Relaxed structures: Ti4PtS10

Biaxial strain was applied to Ti4PtS10 in the (001) plane. Positive strain is tensile. Indices refer to the conventional cell of the ordered crystal (C2/m). On the hexagonal axes of the simpler crystal in which Ti and Pt aren't told apart, (001) is of the type {0001}. The atoms and the rest of the lattice relaxed, so that the only stress is the imposed one.

Ti4PtS10 (C2/m), +1% biaxial strain in the (001) plane, relaxed in r2SCAN+rVV10 (VASP):
{"group": "C2/m", "cell": {"a": 29.553, "b": 3.484, "c": 5.693, "beta": 90.59}, "sites": [["Pt", "2b", 0, 0.5, 0], ["S", "4i", 0.033, 0, 0.2337], ["S", "4i", 0.0646, 0.5, 0.7437], ["S", "4i", 0.1321, 0.5, 0.2339], ["S", "4i", 0.1667, 0, 0.749], ["S", "4i", 0.2328, 0, 0.2418], ["Ti", "4i", 0.0993, 0, 0.9843], ["Ti", "4i", 0.1995, 0.5, 0.9982]]}

Ti4PtS10 (C2/m), +1% biaxial strain in the (001) plane, relaxed in rev-vdW-DF2 (VASP):
{"group": "C2/m", "cell": {"a": 29.316, "b": 3.474, "c": 5.625, "beta": 90.66}, "sites": [["Pt", "2b", 0, 0.5, 0], ["S", "4i", 0.0333, 0, 0.241], ["S", "4i", 0.0647, 0.5, 0.7338], ["S", "4i", 0.1318, 0.5, 0.2377], ["S", "4i", 0.1667, 0, 0.7429], ["S", "4i", 0.2326, 0, 0.2471], ["Ti", "4i", 0.0989, 0, 0.9821], ["Ti", "4i", 0.1994, 0.5, 0.9979]]}

Ti4PtS10 (C2/m), +2% biaxial strain in the (001) plane, relaxed in r2SCAN+rVV10 (VASP):
{"group": "C2/m", "cell": {"a": 29.846, "b": 3.518, "c": 5.652, "beta": 90.57}, "sites": [["Pt", "2b", 0, 0.5, 0], ["S", "4i", 0.0331, 0, 0.2314], ["S", "4i", 0.0647, 0.5, 0.7468], ["S", "4i", 0.1324, 0.5, 0.235], ["S", "4i", 0.1669, 0, 0.7502], ["S", "4i", 0.233, 0, 0.2416], ["Ti", "4i", 0.0999, 0, 0.9846], ["Ti", "4i", 0.1996, 0.5, 0.0002]]}

Ti4PtS10 (C2/m), +2% biaxial strain in the (001) plane, relaxed in rev-vdW-DF2 (VASP):
{"group": "C2/m", "cell": {"a": 29.607, "b": 3.509, "c": 5.585, "beta": 90.63}, "sites": [["Pt", "2b", 0, 0.5, 0], ["S", "4i", 0.0334, 0, 0.2382], ["S", "4i", 0.0649, 0.5, 0.7371], ["S", "4i", 0.1321, 0.5, 0.2387], ["S", "4i", 0.167, 0, 0.7438], ["S", "4i", 0.2328, 0, 0.2468], ["Ti", "4i", 0.0997, 0, 0.9817], ["Ti", "4i", 0.1995, 0.5, 0.0003]]}

Ti4PtS10 (C2/m), +3% biaxial strain in the (001) plane, relaxed in r2SCAN+rVV10 (VASP):
{"group": "C2/m", "cell": {"a": 30.138, "b": 3.553, "c": 5.612, "beta": 90.55}, "sites": [["Pt", "2b", 0, 0.5, 0], ["S", "4i", 0.0331, 0, 0.229], ["S", "4i", 0.0649, 0.5, 0.7501], ["S", "4i", 0.1327, 0.5, 0.2359], ["S", "4i", 0.1671, 0, 0.7513], ["S", "4i", 0.2331, 0, 0.2411], ["Ti", "4i", 0.1005, 0, 0.985], ["Ti", "4i", 0.1996, 0.5, 0.002]]}

Ti4PtS10 (C2/m), +3% biaxial strain in the (001) plane, relaxed in rev-vdW-DF2 (VASP):
{"group": "C2/m", "cell": {"a": 29.897, "b": 3.543, "c": 5.545, "beta": 90.61}, "sites": [["Pt", "2b", 0, 0.5, 0], ["S", "4i", 0.0336, 0, 0.2355], ["S", "4i", 0.065, 0.5, 0.7405], ["S", "4i", 0.1324, 0.5, 0.2396], ["S", "4i", 0.1672, 0, 0.7447], ["S", "4i", 0.233, 0, 0.2464], ["Ti", "4i", 0.1005, 0, 0.9812], ["Ti", "4i", 0.1995, 0.5, 0.0029]]}

Ti4PtS10 (C2/m), +3% biaxial strain in the (001) plane, other dimensions held, relaxed in r2SCAN+rVV10 (VASP):
{"group": "C2/m", "cell": {"a": 30.138, "b": 3.553, "c": 5.731, "beta": 90.61}, "sites": [["Pt", "2b", 0, 0.5, 0], ["S", "4i", 0.0331, 0, 0.225], ["S", "4i", 0.0648, 0.5, 0.7548], ["S", "4i", 0.1327, 0.5, 0.2316], ["S", "4i", 0.167, 0, 0.7561], ["S", "4i", 0.2332, 0, 0.2367], ["Ti", "4i", 0.1004, 0, 0.9851], ["Ti", "4i", 0.1996, 0.5, 0.0027]]}

Ti4PtS10 (C2/m), +3% biaxial strain in the (001) plane, other dimensions held, relaxed in rev-vdW-DF2 (VASP):
{"group": "C2/m", "cell": {"a": 29.897, "b": 3.543, "c": 5.665, "beta": 90.7}, "sites": [["Pt", "2b", 0, 0.5, 0], ["S", "4i", 0.0336, 0, 0.231], ["S", "4i", 0.0648, 0.5, 0.7451], ["S", "4i", 0.1324, 0.5, 0.2346], ["S", "4i", 0.1671, 0, 0.7492], ["S", "4i", 0.233, 0, 0.2417], ["Ti", "4i", 0.1004, 0, 0.981], ["Ti", "4i", 0.1995, 0.5, 0.0029]]}
